Relaxed structures from a DFT study of N on F's site in YOF (R-3m)

They can include metastable forms and reference structures, such as a clean host or a free molecule. Learned potentials proposed many of the starting structures, and made any amorphous part.

A periodic cell (F21NO22Y22, charge -2), relaxed in HSE06:
66
Lattice="7.5924 -6.5752 0 -7.5924 -2.1917 6.2998 -1.8981 -7.6711 -6.2998" pbc="T T T"
F 0.003 -8.781 -5.635
Y 1.916 -9.846 -4.57
Y 3.829 -13.178 -4.525
Y -1.912 -9.853 -4.525
O 3.812 -10.983 -4.008
O 0.008 -10.942 -3.999
O -1.889 -7.684 -4.02
O 1.87 -7.688 -4.009
O 0.041 -13.132 -2.275
O -1.889 -9.884 -2.263
O 1.942 -9.878 -2.334
O 5.691 -9.865 -2.299
O -3.796 -6.583 -2.26
O 0.013 -6.568 -2.264
Y -3.808 -10.986 -1.79
Y 1.928 -7.658 -1.786
Y 5.69 -7.665 -1.751
Y 3.808 -10.969 -1.746
Y 0.02 -10.949 -1.745
Y -5.687 -7.685 -1.735
Y -0.01 -4.381 -1.731
Y -1.889 -7.683 -1.496
F -3.914 -8.861 -0.766
F 0.143 -8.831 -0.762
F -5.69 -12.053 -0.707
F -1.909 -12.085 -0.706
F 1.898 -12.028 -0.678
F -7.599 -8.77 -0.694
F 3.792 -8.762 -0.705
F 1.926 -5.466 -0.697
F -1.89 -5.354 -0.744
F -0.032 -2.172 -0.676
F -1.882 -14.256 0.697
F -3.785 -10.986 0.682
F -0.043 -10.974 0.664
F -5.702 -7.657 0.667
N -1.9 -7.669 0.723
F 5.674 -7.665 0.689
F 1.914 -7.636 0.676
F -3.798 -4.382 0.667
F 0.03 -4.384 0.68
F 3.799 -4.37 0.703
Y -3.644 -8.67 1.642
Y -0.155 -8.669 1.645
Y -1.902 -5.656 1.649
Y -1.898 -12.06 1.746
Y 3.775 -8.791 1.737
Y -5.72 -5.456 1.75
Y -7.594 -8.791 1.776
Y 1.919 -5.47 1.753
O 1.892 -9.873 2.276
O -7.597 -6.585 2.307
O 3.812 -6.579 2.306
O -1.903 -3.25 2.296
O -1.901 -9.953 2.35
O -3.898 -6.513 2.356
O 0.094 -6.515 2.359
O -3.768 -8.742 3.995
O -0.036 -8.741 4
O -5.741 -5.45 4.034
O -1.902 -5.516 3.995
O -3.844 -2.209 3.976
Y -5.741 -3.266 4.514
Y -3.807 -6.564 4.55
Y 0.002 -6.566 4.555
F -1.899 -7.661 5.647

A periodic cell (F21NO22Y22), relaxed in HSE06:
66
Lattice="7.5924 -6.5752 0 -7.5924 -2.1917 6.2998 -1.8981 -7.6711 -6.2998" pbc="T T T"
F -0.05 -8.768 -5.622
Y 3.794 -13.147 -4.537
Y 1.862 -9.882 -4.533
Y -1.889 -9.805 -4.52
O 0.002 -10.955 -3.982
O 3.764 -10.962 -3.973
O 1.806 -7.738 -3.975
O -1.925 -7.64 -3.948
O 0.019 -13.135 -2.275
O 5.699 -9.872 -2.316
O -1.885 -9.839 -2.27
O -3.827 -6.559 -2.27
O -0.012 -6.567 -2.281
O 1.853 -9.847 -2.22
Y -3.819 -10.948 -1.77
Y 0.037 -4.379 -1.791
Y -0.027 -10.964 -1.721
Y 3.797 -10.945 -1.722
Y -5.706 -7.69 -1.728
Y 1.871 -7.652 -1.724
Y 5.693 -7.696 -1.749
Y -1.971 -7.616 -1.651
F -3.866 -8.869 -0.758
F 0.056 -2.229 -0.783
F -5.725 -12.062 -0.7
F -1.924 -12.065 -0.698
F 1.915 -12.072 -0.682
F -7.612 -8.78 -0.703
F 3.819 -8.756 -0.697
F -1.823 -5.373 -0.745
F 1.911 -5.448 -0.702
F -0.203 -8.63 -0.519
F 0.007 -10.977 0.645
F 5.743 -7.645 0.643
F -1.914 -14.258 0.69
F -3.83 -11.03 0.685
F -5.719 -7.714 0.694
F 1.91 -7.66 0.657
F 3.808 -4.382 0.657
F -3.791 -4.347 0.702
F 0.061 -4.319 0.688
N -2.491 -7.328 1.075
Y -5.701 -5.466 1.641
Y -1.901 -12.098 1.738
Y -3.812 -8.953 1.711
Y 3.764 -8.757 1.727
Y 1.942 -5.462 1.743
Y -1.732 -5.373 1.697
Y -7.611 -8.785 1.757
Y -0.096 -8.712 1.78
O -3.61 -6.68 2.032
O -1.89 -9.953 2.281
O 1.836 -9.858 2.264
O -7.58 -6.572 2.271
O 3.81 -6.575 2.296
O 0.094 -6.534 2.299
O -1.895 -3.171 2.304
O -5.557 -5.545 3.863
O -3.81 -8.778 3.982
O -0.033 -8.75 4.011
O -1.895 -5.471 3.967
O -3.851 -2.208 3.972
Y -3.726 -6.608 4.545
Y -5.7 -3.312 4.506
Y 0.014 -6.566 4.557
F -1.903 -7.653 5.6

A periodic cell (F21NO22Y22, charge +4), relaxed in DD-RSH-CAM:
66
Lattice="7.5924 -6.5752 0 -7.5924 -2.1917 6.2998 -1.8981 -7.6711 -6.2998" pbc="T T T"
F 0.015 -8.805 -5.63
Y 3.793 -13.158 -4.501
Y -1.838 -9.855 -4.538
Y 1.942 -9.865 -4.541
Y -0.059 -6.641 -4.52
O 1.935 -14.177 -3.98
O 3.801 -11.011 -3.992
O 0.076 -10.931 -4.002
O -1.922 -7.69 -3.977
O 1.792 -7.706 -3.969
O -0.195 -13.259 -2.492
O 5.676 -9.677 -2.414
O -1.859 -9.866 -2.284
O 1.917 -9.879 -2.277
O -5.65 -9.808 -2.223
O -0.023 -6.619 -2.237
O -3.82 -6.549 -2.238
Y -0.014 -10.979 -1.798
Y 3.789 -10.922 -1.751
Y -1.931 -7.669 -1.793
Y -3.739 -10.925 -1.726
Y 1.89 -7.703 -1.743
Y -5.749 -7.649 -1.747
Y 0.015 -4.412 -1.737
Y 5.695 -7.664 -1.526
F 1.68 -12.094 -0.663
F -5.542 -12.039 -0.694
F -7.664 -8.792 -0.688
F 1.977 -5.555 -0.712
F -1.889 -5.399 -0.678
F -1.874 -12.091 -0.636
F 0.076 -8.84 -0.565
F -3.73 -8.734 -0.606
F 3.759 -8.651 -0.593
F -0.014 -2.268 -0.625
F -3.851 -4.339 0.596
F -1.921 -14.295 0.696
F -5.803 -7.7 0.683
F 5.724 -7.632 0.705
F 3.836 -4.357 0.651
F -3.632 -10.873 0.947
F 1.856 -7.576 0.945
F 0.019 -4.53 0.909
F -0.115 -10.98 1.016
N -1.738 -7.694 1.052
O -1.827 -8.849 1.435
O -0.777 -7.077 1.488
Y 2.081 -5.342 1.624
Y -1.915 -12.273 1.711
Y 0.462 -9.032 1.735
Y -4.135 -8.748 1.68
Y -2.112 -5.17 1.663
Y 3.868 -8.655 1.808
Y -5.726 -5.575 1.785
O -3.821 -6.57 2.227
O -1.902 -3.162 2.322
O 2.159 -10.003 2.385
O -7.62 -6.676 2.354
O -3.687 -8.848 3.859
O -0.012 -8.804 3.865
O -1.781 -5.507 3.856
O -5.668 -5.544 4.049
Y -3.728 -6.613 4.486
Y -5.588 -3.343 4.642
Y -0.015 -6.612 4.712
F -1.895 -7.667 5.6

A periodic cell (F21NO22Y22, charge +3, net moment 1 μB), relaxed in DD-RSH-CAM:
66
Lattice="7.5924 -6.5752 0 -7.5924 -2.1917 6.2998 -1.8981 -7.6711 -6.2998" pbc="T T T"
F 0.017 -8.802 -5.617
Y 3.804 -13.174 -4.48
Y -1.852 -9.868 -4.527
Y 1.951 -9.86 -4.541
Y -0.041 -6.644 -4.5
O 1.935 -14.193 -3.969
O 3.818 -11.022 -3.994
O 0.074 -10.937 -3.994
O -1.912 -7.696 -3.964
O 1.826 -7.694 -3.966
O -0.206 -13.275 -2.496
O 5.68 -9.645 -2.438
O -1.865 -9.873 -2.272
O 1.945 -9.888 -2.301
O -5.672 -9.827 -2.235
O -3.808 -6.557 -2.221
O -0.014 -6.624 -2.221
Y -0.001 -10.979 -1.796
Y 3.806 -10.92 -1.752
Y -3.755 -10.932 -1.722
Y -5.74 -7.665 -1.736
Y -1.919 -7.68 -1.732
Y 1.904 -7.709 -1.74
Y 0.008 -4.406 -1.723
Y 5.697 -7.646 -1.53
F 1.676 -12.102 -0.678
F -5.565 -12.046 -0.686
F -7.648 -8.782 -0.677
F 1.969 -5.541 -0.708
F -1.889 -5.316 -0.709
F -1.861 -12.094 -0.64
F 0.166 -8.909 -0.627
F -3.798 -8.754 -0.641
F 3.782 -8.702 -0.604
F -0.027 -2.242 -0.624
F -3.863 -4.381 0.62
F -1.91 -14.295 0.695
F -5.778 -7.686 0.701
F 5.714 -7.643 0.715
F 3.821 -4.366 0.673
N -1.69 -7.669 0.838
F -3.658 -10.901 0.922
F 1.899 -7.605 0.903
F 0.039 -4.468 0.874
F -0.102 -10.986 1.004
O -1.851 -8.858 1.386
O -0.718 -7.009 1.462
Y 2.058 -5.363 1.631
Y -1.908 -12.258 1.699
Y 0.365 -8.967 1.708
Y -4.054 -8.708 1.7
Y -2.097 -5.264 1.688
Y 3.848 -8.696 1.81
Y -5.74 -5.543 1.797
O -3.857 -6.546 2.287
O -1.908 -3.201 2.328
O 2.096 -9.972 2.377
O -7.625 -6.678 2.364
O -3.699 -8.834 3.909
O -0.015 -8.794 3.902
O -1.803 -5.504 3.908
O -5.694 -5.519 4.067
Y -3.751 -6.597 4.518
Y -5.626 -3.326 4.627
Y -0.03 -6.621 4.704
F -1.9 -7.665 5.634

A periodic cell (F21NO22Y22, charge +2, net moment 2 μB), relaxed in DD-RSH-CAM:
66
Lattice="7.5924 -6.5752 0 -7.5924 -2.1917 6.2998 -1.8981 -7.6711 -6.2998" pbc="T T T"
F 0.018 -8.761 -5.616
Y 3.789 -13.152 -4.555
Y -1.911 -9.833 -4.598
Y 1.894 -9.847 -4.55
O 3.766 -10.967 -3.993
O 0.012 -10.943 -4.036
O -1.896 -7.662 -4.027
O 1.884 -7.686 -3.955
O -0.134 -13.2 -2.404
O -1.914 -9.88 -2.359
O 1.852 -9.868 -2.277
O 5.664 -9.884 -2.269
O -3.827 -6.608 -2.32
O -0.007 -6.603 -2.265
O -5.681 -9.785 -2.221
Y -0.047 -10.977 -1.786
Y -1.906 -7.676 -1.824
Y -5.763 -7.625 -1.755
Y 3.746 -10.978 -1.749
Y -3.788 -10.927 -1.712
Y 1.885 -7.693 -1.702
Y 5.688 -7.683 -1.736
Y -0.018 -4.41 -1.724
F -5.686 -12.069 -0.737
F 1.831 -12.115 -0.744
F -1.91 -12.043 -0.661
F -7.645 -8.73 -0.658
F 3.764 -8.734 -0.662
F 0.01 -2.191 -0.704
F -0.129 -8.867 -0.615
F -2.001 -5.559 -0.635
F 1.876 -5.522 -0.635
F -3.471 -8.665 -0.468
F -1.943 -14.234 0.685
F 0.047 -11.098 0.727
F -3.854 -10.961 0.693
F -5.692 -7.73 0.688
F 5.686 -7.621 0.66
F 3.802 -4.375 0.656
F -3.893 -4.345 0.651
F 1.82 -7.744 0.795
F -0.087 -4.379 0.762
N -0.825 -7.065 1.266
Y 0.122 -9.154 1.742
Y 2.003 -5.37 1.655
Y -2.154 -5.179 1.704
Y -1.94 -12.104 1.773
Y -7.584 -8.789 1.757
Y -3.857 -8.838 1.795
Y 3.753 -8.675 1.755
Y -5.708 -5.605 1.766
O -0.064 -6.597 2.116
O -3.769 -6.602 2.241
O -1.898 -9.898 2.264
O -7.623 -6.626 2.33
O 3.767 -6.521 2.276
O -1.983 -3.146 2.301
O 1.991 -9.992 2.366
O 0.032 -8.746 3.944
O -1.853 -5.437 3.923
O -3.803 -8.776 4.023
O -5.693 -5.565 4.019
Y -3.769 -6.582 4.532
Y -5.661 -3.319 4.607
Y -0.026 -6.588 4.699
F -1.892 -7.643 5.571

A periodic cell (F21NO22Y22, charge +1, net moment 1 μB), relaxed in DD-RSH-CAM:
66
Lattice="7.5924 -6.5752 0 -7.5924 -2.1917 6.2998 -1.8981 -7.6711 -6.2998" pbc="T T T"
F 0.006 -8.76 -5.603
Y 3.777 -13.152 -4.56
Y 1.887 -9.864 -4.555
Y -1.91 -9.842 -4.575
O -0.006 -10.967 -4.028
O 3.776 -10.968 -4.003
O -1.902 -7.654 -4.019
O 1.882 -7.689 -3.972
O -0.112 -13.193 -2.371
O -1.91 -9.869 -2.334
O 1.87 -9.881 -2.293
O 5.678 -9.874 -2.291
O -3.835 -6.608 -2.321
O 0.001 -6.589 -2.286
O -5.657 -9.794 -2.212
Y -0.039 -10.969 -1.778
Y 3.768 -10.975 -1.753
Y -1.89 -7.663 -1.811
Y -5.758 -7.63 -1.753
Y -3.78 -10.933 -1.713
Y 1.877 -7.7 -1.708
Y 5.683 -7.688 -1.734
Y -0.02 -4.405 -1.729
F -5.712 -12.069 -0.7
F 1.845 -12.094 -0.721
F -1.899 -12.039 -0.669
F -0.075 -8.85 -0.69
F 3.783 -8.776 -0.673
F -7.639 -8.75 -0.68
F -1.988 -5.519 -0.71
F 1.874 -5.505 -0.656
F 0.003 -2.195 -0.688
F -3.477 -8.638 -0.461
F -1.933 -14.242 0.662
F -3.846 -10.964 0.683
F 0.041 -11.033 0.723
F -5.698 -7.723 0.672
F 1.861 -7.729 0.72
F 5.684 -7.631 0.668
F -3.849 -4.373 0.67
F -0.065 -4.373 0.705
F 3.781 -4.391 0.675
N -0.943 -7.129 1.251
Y -7.59 -8.777 1.746
Y 1.926 -5.435 1.677
Y -2.073 -5.279 1.735
Y -1.927 -12.094 1.754
Y 0.09 -9.026 1.755
Y -3.85 -8.824 1.803
Y 3.781 -8.709 1.763
Y -5.701 -5.551 1.765
O -0.068 -6.607 2.196
O -1.913 -9.891 2.269
O -7.612 -6.605 2.305
O -3.798 -6.607 2.271
O 3.756 -6.544 2.282
O -1.939 -3.166 2.315
O 2.009 -9.942 2.369
O -3.81 -8.784 4.035
O 0.01 -8.788 3.996
O -5.705 -5.531 4.017
O -1.904 -5.442 3.989
Y -3.797 -6.586 4.559
Y -0.049 -6.604 4.622
Y -5.665 -3.308 4.603
F -1.908 -7.656 5.587

A periodic cell (F21NO22Y22, net moment 2 μB), relaxed in DD-RSH-CAM:
66
Lattice="7.5924 -6.5752 0 -7.5924 -2.1917 6.2998 -1.8981 -7.6711 -6.2998" pbc="T T T"
F 0.009 -8.774 -5.616
Y 3.787 -13.144 -4.577
Y -1.895 -9.868 -4.574
Y 1.896 -9.868 -4.553
O -1.906 -7.672 -4.07
O 0.005 -10.959 -4.005
O 3.796 -10.956 -4.008
O 1.887 -7.678 -3.994
O 0.018 -13.135 -2.276
O -5.712 -9.869 -2.31
O -1.893 -9.856 -2.316
O 1.899 -9.869 -2.296
O 5.694 -9.853 -2.306
O -3.797 -6.574 -2.322
O -0.006 -6.575 -2.324
Y -1.908 -7.672 -1.82
Y 3.801 -10.961 -1.744
Y -3.801 -10.938 -1.738
Y 0.002 -10.95 -1.737
Y -5.686 -7.675 -1.748
Y 1.879 -7.681 -1.729
Y 5.69 -7.676 -1.738
Y -0.005 -4.388 -1.749
F -5.689 -12.051 -0.693
F 1.923 -12.056 -0.679
F -1.902 -12.038 -0.69
F -7.588 -8.764 -0.692
F -3.867 -8.806 -0.734
F 0.016 -8.763 -0.689
F 3.786 -8.772 -0.698
F -1.891 -5.459 -0.699
F 1.885 -5.489 -0.687
F 0.007 -2.204 -0.698
N -1.876 -7.653 0.578
F -1.898 -14.229 0.682
F -3.806 -10.951 0.708
F 0.009 -10.963 0.692
F -5.695 -7.679 0.705
F 1.897 -7.68 0.707
F 5.68 -7.683 0.672
F -3.786 -4.37 0.705
F -0.006 -4.383 0.704
F 3.793 -4.382 0.686
Y -1.895 -12.046 1.74
Y -7.596 -8.761 1.728
Y 3.795 -8.771 1.742
Y -5.689 -5.481 1.74
Y -3.839 -8.791 1.778
Y 0.029 -8.765 1.792
Y -1.882 -5.454 1.79
Y 1.905 -5.473 1.755
O -1.902 -9.85 2.291
O 1.901 -9.875 2.309
O -7.593 -6.572 2.294
O -3.79 -6.585 2.293
O 0.039 -6.553 2.335
O 3.796 -6.575 2.292
O -1.894 -3.273 2.31
O -3.811 -8.774 4.013
O 0.003 -8.769 4.019
O -5.687 -5.493 4.003
O -1.897 -5.474 4.016
Y -3.799 -6.577 4.558
Y 0.018 -6.564 4.573
Y -5.685 -3.301 4.564
F -1.903 -7.673 5.6

A periodic cell (F21NO22Y22, charge -1, net moment 1 μB), relaxed in DD-RSH-CAM:
66
Lattice="7.5924 -6.5752 0 -7.5924 -2.1917 6.2998 -1.8981 -7.6711 -6.2998" pbc="T T T"
F 0.009 -8.778 -5.628
Y -1.904 -9.869 -4.551
Y 1.916 -9.853 -4.567
Y 3.816 -13.167 -4.549
O 3.815 -10.978 -4.008
O 0.008 -10.947 -4
O -1.893 -7.687 -4.031
O 1.879 -7.673 -4.005
O 0.037 -13.136 -2.276
O -1.892 -9.88 -2.287
O 1.941 -9.877 -2.334
O 5.691 -9.854 -2.301
O -3.788 -6.586 -2.287
O 0.001 -6.576 -2.288
Y -3.808 -10.971 -1.763
Y 1.911 -7.671 -1.768
Y 5.69 -7.657 -1.757
Y 0.025 -10.953 -1.744
Y 3.808 -10.97 -1.745
Y -5.684 -7.685 -1.744
Y -1.891 -7.699 -1.659
Y -0.013 -4.385 -1.732
F -3.903 -8.852 -0.763
F 0.123 -8.834 -0.763
F -5.689 -12.055 -0.706
F -1.907 -12.069 -0.701
F 1.911 -12.033 -0.685
F -7.591 -8.769 -0.694
F 3.786 -8.761 -0.704
F 1.909 -5.473 -0.698
F -1.893 -5.443 -0.697
F -0.027 -2.175 -0.682
F -1.883 -14.247 0.692
F -3.797 -10.981 0.694
F -0.021 -10.976 0.676
F -5.695 -7.654 0.679
N -1.902 -7.687 0.689
F 5.676 -7.68 0.688
F 1.903 -7.644 0.69
F -3.791 -4.378 0.682
F 0.016 -4.384 0.685
F 3.794 -4.373 0.698
Y -1.899 -12.044 1.738
Y 3.788 -8.784 1.735
Y -3.753 -8.686 1.705
Y -0.049 -8.684 1.705
Y -1.902 -5.569 1.744
Y -5.722 -5.456 1.75
Y -7.597 -8.777 1.756
Y 1.918 -5.466 1.755
O -1.9 -9.88 2.295
O 1.891 -9.863 2.284
O -7.601 -6.58 2.307
O 3.81 -6.577 2.301
O -1.898 -3.286 2.304
O -3.878 -6.516 2.356
O 0.073 -6.517 2.358
O -3.785 -8.748 3.996
O -0.018 -8.746 4
O -5.738 -5.456 4.029
O -1.903 -5.508 4.006
O -3.831 -2.21 3.972
Y -5.721 -3.276 4.538
Y -3.819 -6.564 4.568
Y 0.013 -6.562 4.572
F -1.899 -7.671 5.632

A periodic cell (F21NO22Y22, charge -2), relaxed in DD-RSH-CAM:
66
Lattice="7.5924 -6.5752 0 -7.5924 -2.1917 6.2998 -1.8981 -7.6711 -6.2998" pbc="T T T"
F 0.004 -8.781 -5.634
Y 1.916 -9.848 -4.569
Y 3.829 -13.177 -4.527
Y -1.912 -9.853 -4.526
O 3.814 -10.984 -4.006
O 0.008 -10.943 -3.996
O -1.89 -7.683 -4.03
O 1.862 -7.693 -4.004
O 0.044 -13.131 -2.275
O -1.887 -9.887 -2.266
O 1.945 -9.88 -2.335
O 5.691 -9.866 -2.3
O -3.799 -6.581 -2.264
O 0.016 -6.566 -2.268
Y -3.808 -10.983 -1.787
Y 1.925 -7.661 -1.784
Y 5.69 -7.665 -1.754
Y 3.811 -10.97 -1.745
Y 0.022 -10.948 -1.743
Y -5.686 -7.686 -1.735
Y -0.013 -4.382 -1.73
Y -1.889 -7.683 -1.502
F -3.916 -8.861 -0.77
F 0.144 -8.833 -0.765
F -5.689 -12.055 -0.707
F -1.908 -12.086 -0.707
F 1.899 -12.027 -0.679
F -7.6 -8.77 -0.697
F 3.792 -8.761 -0.706
F 1.926 -5.465 -0.698
F -1.89 -5.352 -0.747
F -0.033 -2.171 -0.678
F -1.882 -14.253 0.697
F -3.786 -10.989 0.684
F -0.041 -10.978 0.665
F -5.703 -7.657 0.666
N -1.9 -7.669 0.722
F 5.674 -7.663 0.689
F 1.916 -7.636 0.677
F -3.798 -4.38 0.666
F 0.032 -4.382 0.679
F 3.797 -4.371 0.704
Y -3.646 -8.671 1.644
Y -0.152 -8.671 1.648
Y -1.898 -12.057 1.747
Y 3.775 -8.79 1.738
Y -1.902 -5.654 1.65
Y -7.594 -8.79 1.775
Y -5.718 -5.458 1.751
Y 1.917 -5.471 1.754
O 1.899 -9.878 2.28
O -7.597 -6.584 2.308
O 3.812 -6.578 2.308
O -1.902 -3.241 2.301
O -1.901 -9.954 2.353
O -3.899 -6.512 2.359
O 0.095 -6.514 2.361
O -3.77 -8.743 3.999
O -0.036 -8.741 4.004
O -5.744 -5.451 4.034
O -1.903 -5.514 3.998
O -3.845 -2.209 3.974
Y -3.809 -6.564 4.548
Y -5.741 -3.267 4.514
Y 0.002 -6.564 4.553
F -1.9 -7.661 5.647

A periodic cell (F21NO22Y22), relaxed in DD-RSH-CAM:
66
Lattice="7.5924 -6.5752 0 -7.5924 -2.1917 6.2998 -1.8981 -7.6711 -6.2998" pbc="T T T"
F -0.051 -8.769 -5.617
Y 3.794 -13.149 -4.541
Y 1.862 -9.882 -4.534
Y -1.888 -9.805 -4.521
O 0.004 -10.957 -3.982
O 3.764 -10.962 -3.974
O 1.814 -7.738 -3.976
O -1.923 -7.64 -3.96
O 0.02 -13.135 -2.276
O 5.696 -9.871 -2.316
O -1.882 -9.843 -2.276
O -3.827 -6.559 -2.278
O -0.007 -6.567 -2.286
O 1.852 -9.848 -2.222
Y -3.817 -10.945 -1.767
Y 0.031 -4.381 -1.788
Y -0.027 -10.964 -1.721
Y 3.796 -10.948 -1.723
Y -5.704 -7.688 -1.728
Y 1.871 -7.653 -1.725
Y 5.693 -7.696 -1.749
Y -1.972 -7.616 -1.671
F -3.865 -8.87 -0.769
F -1.824 -5.376 -0.754
F 0.057 -2.23 -0.79
F -5.724 -12.06 -0.7
F -1.922 -12.065 -0.697
F 1.914 -12.071 -0.681
F -7.612 -8.777 -0.705
F 3.819 -8.757 -0.699
F 1.907 -5.449 -0.703
F -0.211 -8.624 -0.517
F 0.011 -10.981 0.646
F 5.745 -7.646 0.642
F -1.914 -14.254 0.695
F -3.829 -11.019 0.692
F -5.721 -7.713 0.694
F 1.913 -7.662 0.657
F 3.804 -4.384 0.662
F -3.795 -4.344 0.703
F 0.05 -4.324 0.695
N -2.49 -7.328 1.083
Y -5.699 -5.47 1.646
Y -1.899 -12.093 1.742
Y -3.811 -8.936 1.71
Y 3.767 -8.758 1.728
Y 1.937 -5.467 1.744
Y -1.747 -5.381 1.697
Y -7.607 -8.786 1.755
Y -0.087 -8.718 1.787
O -3.605 -6.683 2.036
O -1.89 -9.953 2.286
O 1.841 -9.862 2.271
O -7.581 -6.573 2.275
O 3.809 -6.575 2.295
O 0.092 -6.534 2.302
O -1.891 -3.176 2.307
O -5.562 -5.546 3.867
O -3.812 -8.776 3.983
O -0.033 -8.751 4.011
O -1.896 -5.467 3.969
O -3.849 -2.209 3.97
Y -3.73 -6.605 4.547
Y -5.698 -3.309 4.51
Y 0.014 -6.566 4.558
F -1.906 -7.648 5.595

A periodic cell (F21NO22Y22, charge +4), relaxed in r2SCAN:
66
Lattice="7.5924 -6.5752 0 -7.5924 -2.1917 6.2998 -1.8981 -7.6711 -6.2998" pbc="T T T"
F 0.028 -8.804 -5.612
Y 3.793 -13.154 -4.501
Y -1.841 -9.853 -4.535
Y 1.932 -9.872 -4.542
Y -0.063 -6.631 -4.517
O 1.926 -14.192 -3.981
O 3.799 -10.997 -3.989
O 0.059 -10.938 -3.987
O -1.922 -7.687 -3.964
O 1.794 -7.707 -3.956
O -0.203 -13.275 -2.485
O 5.683 -9.671 -2.408
O -1.861 -9.859 -2.259
O 1.907 -9.88 -2.259
O -5.654 -9.822 -2.214
O -3.825 -6.55 -2.225
O -0.015 -6.604 -2.22
Y -0.017 -10.986 -1.756
Y -1.923 -7.657 -1.755
Y -3.734 -10.926 -1.692
Y 3.782 -10.927 -1.731
Y -5.749 -7.651 -1.728
Y 1.884 -7.705 -1.713
Y 0.022 -4.4 -1.713
Y 5.705 -7.657 -1.525
F -5.539 -12.065 -0.679
F -7.664 -8.812 -0.681
F 1.989 -5.539 -0.721
F -1.9 -5.392 -0.674
F -1.885 -12.094 -0.64
F 1.709 -12.085 -0.641
F 0.04 -8.823 -0.585
F -3.763 -8.725 -0.619
F 3.765 -8.669 -0.593
F 0.011 -2.241 -0.639
F 3.837 -4.357 0.647
F -3.875 -4.329 0.614
F -1.912 -14.308 0.711
F -5.815 -7.699 0.673
F 5.741 -7.644 0.726
F -0.116 -10.98 0.924
F -3.643 -10.881 0.891
F 1.86 -7.58 0.873
F 0.023 -4.514 0.852
N -1.748 -7.683 0.996
O -1.833 -8.883 1.402
O -0.744 -7.051 1.461
Y 2.068 -5.349 1.628
Y -1.912 -12.262 1.709
Y 0.45 -9.028 1.715
Y -4.128 -8.754 1.682
Y -2.103 -5.174 1.665
Y 3.869 -8.669 1.801
Y -5.721 -5.569 1.759
O -3.799 -6.582 2.205
O -1.892 -3.163 2.339
O 2.143 -9.996 2.381
O -7.609 -6.655 2.351
O -0.032 -8.79 3.85
O -3.667 -8.857 3.858
O -1.771 -5.526 3.852
O -5.646 -5.545 4.045
Y -3.72 -6.615 4.508
Y -5.591 -3.35 4.647
Y -0.024 -6.616 4.72
F -1.906 -7.667 5.639

A periodic cell (F21NO22Y22, charge +1, net moment 1 μB), relaxed in DD-RSH-CAM:
66
Lattice="7.5924 -6.5752 0 -7.5924 -2.1917 6.2998 -1.8981 -7.6711 -6.2998" pbc="T T T"
F -0.015 -8.789 -5.622
Y 3.8 -13.149 -4.55
Y -1.852 -9.82 -4.563
Y 1.865 -9.917 -4.519
O 0.02 -10.998 -3.996
O 3.773 -10.962 -3.969
O 1.815 -7.772 -3.968
O -1.895 -7.651 -4.007
O 0.011 -13.178 -2.291
O -5.689 -9.88 -2.282
O -1.835 -9.851 -2.309
O 5.708 -9.874 -2.31
O -3.795 -6.574 -2.291
O 0.02 -6.566 -2.329
O 1.848 -9.869 -2.203
Y -1.904 -7.646 -1.8
Y 0.035 -4.393 -1.779
Y -0.014 -11.01 -1.741
Y 3.806 -10.957 -1.717
Y -3.771 -10.935 -1.74
Y -5.678 -7.694 -1.727
Y 1.879 -7.668 -1.707
Y 5.708 -7.689 -1.74
F -5.697 -12.092 -0.675
F -1.887 -12.053 -0.69
F 1.925 -12.1 -0.66
F -7.586 -8.777 -0.683
F -3.73 -8.834 -0.709
F 3.828 -8.776 -0.69
F -1.8 -5.485 -0.708
F 1.897 -5.485 -0.67
F 0.048 -2.226 -0.747
F -0.263 -8.544 -0.461
F -1.915 -14.243 0.687
F -3.817 -11.029 0.7
F 0.044 -10.941 0.665
F -5.67 -7.739 0.723
F 1.931 -7.709 0.689
F 5.733 -7.646 0.652
F -3.743 -4.374 0.721
F 3.816 -4.421 0.668
F 0.048 -4.321 0.702
N -2.853 -7.119 1.24
Y -1.897 -12.086 1.747
Y -3.879 -9.023 1.748
Y -7.588 -8.774 1.724
Y 3.814 -8.754 1.743
Y -5.735 -5.454 1.683
Y 1.936 -5.506 1.746
Y -1.713 -5.276 1.73
Y 0.053 -8.794 1.796
O -3.723 -6.623 2.182
O -1.88 -9.881 2.265
O 1.907 -9.882 2.304
O -7.581 -6.56 2.267
O 0.025 -6.585 2.263
O 3.817 -6.587 2.304
O -1.859 -3.159 2.321
O -5.59 -5.548 3.919
O -3.818 -8.786 3.993
O 0.018 -8.778 4.018
O -1.887 -5.458 3.977
Y -3.748 -6.593 4.622
Y 0.011 -6.588 4.558
Y -5.662 -3.319 4.564
F -1.893 -7.663 5.576
